Relaxed structures: HfTi2CrC4

In HfTi2CrC4, one C atom in 16 (next to 2 Cr, 1 Hf and 3 Ti) was replaced by B or O. All runs used one cell of 32 atoms, in which the atoms and the lattice relaxed.

HfTi2CrC4 (P-1), spin-polarized, relaxed in PBEsol:
{"group": "P-1", "cell": {"a": 3.068, "b": 5.266, "c": 5.285, "alpha": 80.91, "beta": 73.13, "gamma": 89.98}, "sites": [["C", "2i", 0.1291, 0.3629, 0.7419], ["C", "2i", 0.3773, 0.1112, 0.2455], ["Cr", "1a", 0, 0, 0], ["Hf", "1e", 0.5, 0.5, 0], ["Ti", "2i", 0.2469, 0.7534, 0.5061]]}

HfTi2CrC4 (started in P-1), spin-polarized, relaxed in r2SCAN (doubtful):
{"group": "C2/m", "cell": {"a": 10.221, "b": 3.118, "c": 5.32, "beta": 99.71}, "sites": [["C", "4i", 0.1245, 0.5, 0.8866], ["C", "4i", 0.129, 0, 0.3666], ["Cr", "2a", 0, 0, 0], ["Hf", "2d", 0, 0.5, 0.5], ["Ti", "4i", 0.2492, 0, 0.7541]]}

B substituting for C (next to 2 Cr, 1 Hf and 3 Ti) in HfTi2CrC4 (P-1), 1 in 16, spin-polarized, relaxed in PBEsol:
32
Lattice="-5.0775 -4.5962 -0.0239 -4.1739 1.5323 -5.2224 5.9808 -1.5316 -5.1737" pbc="T T T"
C 0.457 -1.533 -9.819
Ti -0.905 -3.061 -9.066
C -2.289 -4.592 -8.524
C -2.291 -1.537 -8.526
Hf -3.719 -3.062 -7.807
Hf 1.364 -1.533 -7.79
C -0.079 -3.069 -7.097
C -0.071 -0.01 -7.085
Ti -1.439 -4.594 -6.49
Ti -6.492 -3.092 -6.524
Ti -1.449 -1.537 -6.491
C -2.829 -3.066 -5.788
C 2.257 -1.535 -5.773
C -2.822 0.005 -5.801
Cr 0.867 -3.055 -5.194
Cr 5.953 -1.554 -5.172
Cr -4.171 -1.431 -5.224
Cr 0.909 -0.09 -5.203
C -5.523 -3.06 -4.653
C -0.441 -4.595 -4.623
C -0.45 -1.534 -4.624
Ti -1.828 -3.068 -3.926
Ti 3.253 -1.536 -3.905
Ti -1.835 0.007 -3.933
C -3.186 -4.607 -3.336
C -3.186 -1.52 -3.336
Hf -4.626 -3.068 -2.689
Hf 0.458 -1.529 -2.6
C -0.978 -3.056 -1.889
C -0.978 0.007 -1.9
Ti -2.325 -1.499 -1.311
B -3.777 -3.063 -0.574

B substituting for C (next to 2 Cr, 1 Hf and 3 Ti) in HfTi2CrC4 (P-1), 1 in 16, spin-polarized, relaxed in r2SCAN (doubtful):
32
Lattice="-5.1236 -4.6759 -0.0226 -4.2109 1.5596 -5.2748 6.0369 -1.5582 -5.2279" pbc="T T T"
Cr 1.804 -0.02 -10.498
C 0.448 -1.556 -9.909
Ti -0.926 -3.111 -9.162
C -2.311 -4.677 -8.596
C -2.312 -1.556 -8.597
Hf -3.748 -3.115 -7.903
Hf 1.377 -1.559 -7.871
C -0.077 -3.116 -7.189
C -0.07 0 -7.18
Ti -1.435 -4.673 -6.55
Ti -6.531 -3.146 -6.59
Ti -1.441 -1.559 -6.551
C -2.832 -3.117 -5.864
C -2.83 -0.002 -5.867
C 2.292 -1.554 -5.842
Cr -4.203 -1.541 -5.281
Cr 0.92 -0.015 -5.256
Cr 0.883 -3.098 -5.245
C -0.465 -4.674 -4.663
C -5.59 -3.115 -4.682
C -0.464 -1.562 -4.663
Ti -1.864 -3.12 -3.965
Ti 3.261 -1.559 -3.951
Ti -1.872 0.001 -3.976
C -3.217 -4.679 -3.345
C -3.217 -1.555 -3.344
Hf -4.677 -3.12 -2.701
Hf 0.463 -1.555 -2.626
C -0.984 -3.117 -1.929
C -0.988 0 -1.935
Ti -2.324 -1.526 -1.319
B -3.799 -3.119 -0.583

O substituting for C (next to 2 Cr, 1 Hf and 3 Ti) in HfTi2CrC4 (P-1), 1 in 16, spin-polarized, relaxed in PBEsol:
32
Lattice="-5.1001 -4.6016 0.0034 -4.1583 1.5274 -5.1848 6.0315 -1.529 -5.1954" pbc="T T T"
C 0.516 -1.542 -9.799
Ti -0.847 -3.082 -9.108
C -2.267 -4.616 -8.538
C -2.265 -1.522 -8.522
Hf -3.673 -3.076 -7.855
Hf 1.397 -1.54 -7.748
C -0.054 -3.054 -7.064
C -0.036 0.009 -7.082
Ti -1.393 -4.603 -6.457
Ti -6.409 -3.098 -6.488
Ti -1.436 -1.524 -6.497
C -2.822 -3.069 -5.775
C 2.276 -1.547 -5.765
C -2.815 0.011 -5.755
Cr -4.147 -4.49 -5.187
Cr 0.764 -2.822 -5.158
Cr -4.157 -1.634 -5.175
Cr -4.307 1.28 -5.134
C -0.384 -4.597 -4.653
C -5.515 -3.073 -4.571
C -0.422 -1.536 -4.616
Ti -1.856 -3.078 -3.882
Ti 3.223 -1.526 -3.907
Ti -1.833 0.015 -3.908
C -3.18 -4.587 -3.283
C -3.178 -1.549 -3.274
Hf 0.468 -1.52 -2.563
Hf -4.6 -3.069 -2.527
C -0.966 -3.081 -1.902
C -0.963 -0.007 -1.851
Ti -2.302 -1.529 -1.328
O -3.543 -3.07 -0.648

O substituting for C (next to 2 Cr, 1 Hf and 3 Ti) in HfTi2CrC4 (P-1), 1 in 16, spin-polarized, relaxed in r2SCAN (doubtful):
32
Lattice="-5.1293 -4.6789 -0.0066 -4.1982 1.5595 -5.2454 6.0603 -1.5595 -5.2322" pbc="T T T"
Cr 1.754 -0.075 -10.429
C 0.484 -1.558 -9.89
Ti -0.895 -3.129 -9.186
C -2.291 -4.674 -8.587
C -2.291 -1.563 -8.582
Hf -3.719 -3.122 -7.878
Hf 1.4 -1.563 -7.841
C -0.061 -3.122 -7.179
C -0.055 0.003 -7.162
Ti -6.476 -3.17 -6.555
Ti -1.408 -4.671 -6.519
Ti -1.423 -1.561 -6.537
C -2.817 -3.117 -5.838
C 2.319 -1.573 -5.837
C -2.802 0.009 -5.843
Cr -4.204 -1.567 -5.252
Cr -4.194 -4.676 -5.239
Cr 0.812 -3.037 -5.201
C -0.438 -4.677 -4.66
C -0.439 -1.567 -4.653
C -5.596 -3.114 -4.63
Ti -1.865 0.02 -3.967
Ti -1.872 -3.121 -3.939
Ti 3.253 -1.571 -3.949
C -3.213 -4.674 -3.308
C -3.206 -1.565 -3.3
Hf -4.65 -3.12 -2.61
Hf 0.471 -1.55 -2.606
C -0.979 -3.12 -1.921
C -0.98 0 -1.912
Ti -2.304 -1.519 -1.331
O -3.661 -3.117 -0.646
